Crystal record: In3Ga2P4Sb (R3m)

The starting structure is that of InP (F-43m), with 1/5 of the P replaced by Sb and 2/5 of the In replaced by Ga in one ordered arrangement.

Structure relaxed by r2SCAN in our DFT code. Relaxed separately: PBEsol (our DFT code) and the machine-learned potential PET-OMAD-S.

Computing times, on virtual CPUs of a shared AMD EPYC server
Method | k-points | One run
r2SCAN (our DFT code) | 7×7×7 | 2.1 min on 1 CPU
r2SCAN (VASP) | 7×7×7 | not given
PBEsol (our DFT code) | 7×7×7 | 99 s on 1 CPU
r2SCAN+SOC (our DFT code) | 7×7×7 | 2 min on 2 CPUs
HSE06 (our DFT code) | 4×4×4 | 1.8 min on 2 CPUs
PET-OMAD-S | n/a | under 1 s on 1 CPU
One run is the wall time to compute the 10-atom cell from scratch, at fixed geometry with those k-points, plus any analysis of its bands, orbitals and charges, which differs between methods. Semilocal runs correct the energies, forces and stresses of HSE06 (our DFT code) for a coarse k-mesh, and a single run's time leaves them out.

The formation energy's elemental references include orthorhombic P. The hardness isn't simulated, but is estimated as 0.151 times the shear modulus, by Teter's empirical rule. In tests on known covalent crystals, that was typically within 20% of the measured hardness, and at times 50% off. It leaves out the hardening of real samples by alloying, dopants and other defects.

{"space_group": "R3m (No. 160, hexagonal axes)", "abc_angstrom": [4.131, 4.131, 51.179], "angles": [90, 90, 120], "sites": [["P", "3a", 0, 0, 0.9512], ["P", "3a", 0, 0, 0.5583], ["P", "3a", 0, 0, 0.7449], ["P", "3a", 0, 0, 0.3442], ["Ga", "3a", 0, 0, 0.9975], ["Ga", "3a", 0, 0, 0.6047], ["In", "3a", 0, 0, 0.208], ["In", "3a", 0, 0, 0.7942], ["In", "3a", 0, 0, 0.3941], ["Sb", "3a", 0, 0, 0.1529]]}

Property | r2SCAN | PBEsol | PET-OMAD-S
Formation energy (eV/atom) | −0.304 | −0.170 | −0.175
Volume per atom (Å³) | 25.22 | 24.88 | 24.80
Bulk modulus (GPa) | n/a | 64 | 61
Vickers hardness estimate (GPa) | n/a | 4.8 | 4.0

It has no band gap in r2SCAN. It has none in HSE06 either.

At 0 K, PBEsol finds no imaginary vibration at the zone centre.